BeInAlTeSe3 (P1)

BeInAlTeSe3 was derived from BeInAlSe4 (I-4) by replacing 25% of the Se by Te in an ordered pattern.

How was it computed?
Our DFT code relaxed the cell in PBEsol, with our DFT code's soft PAW datasets, plane waves to 420 eV, Gaussian smearing of 0.02 eV. That geometry also served for the hybrid HSE06 (our DFT code). A copy was also relaxed with r2SCAN (our DFT code).

Computing times, on virtual CPUs of a shared AMD EPYC server
Method | k-points | One run
PBEsol (our DFT code) | 7×7×7 | 3.1 min on 1 CPU
r2SCAN (our DFT code) | 7×7×7 | 2.2 min on 1 CPU
mTASK (VASP) | 7×7×7 | not given
HSE06 (our DFT code) | 4×4×4 | 68 s on 2 CPUs
One run is the wall time to compute the 7-atom cell from scratch, at fixed geometry with those k-points, plus any analysis of its bands, orbitals and charges, which differs between methods.

Spin-orbit coupling is left out of the properties listed below, though the crystal holds Te.

What does the calculation predict?
Band gap (eV): PBEsol gives 1.22, HSE06 gives 2.15, r2SCAN gives 1.70
Formation energy (eV/atom): PBEsol gives −0.599, r2SCAN gives −0.775
Volume per atom (Å³): PBEsol gives 25.22, r2SCAN gives 25.99
Bulk modulus (GPa): PBEsol gives 42, r2SCAN gives 44
Harmonic-mean electron mass (m_e): r2SCAN gives 0.200
Shear modulus (GPa): PBEsol gives 23, r2SCAN gives 25

In PBEsol the gap is direct; the valence edge is mainly Se p and Te p.

What is known of its stability?
At 0 K, PBEsol finds no imaginary vibration at the zone centre. Its PBEsol energy of mixing from BeInAlSe4 and BeInAlTe4 in the I-4 structure is +10 meV/atom.

Where are the atoms?
The crystal is triclinic, P1 (No. 1), with a = 5.686 Å, b = 5.713 Å, c = 6.665 Å, α = 113.7°, β = 113.9°, γ = 91.6°. Its sites are Be (0.015, 0.018, 0.011); Al (0.752, 0.235, 0.491); Te (0.657, 0.628, 0.801); Se (0.854, 0.333, 0.212), (0.120, 0.150, 0.777), (0.362, 0.883, 0.212); In (0.239, 0.753, 0.497).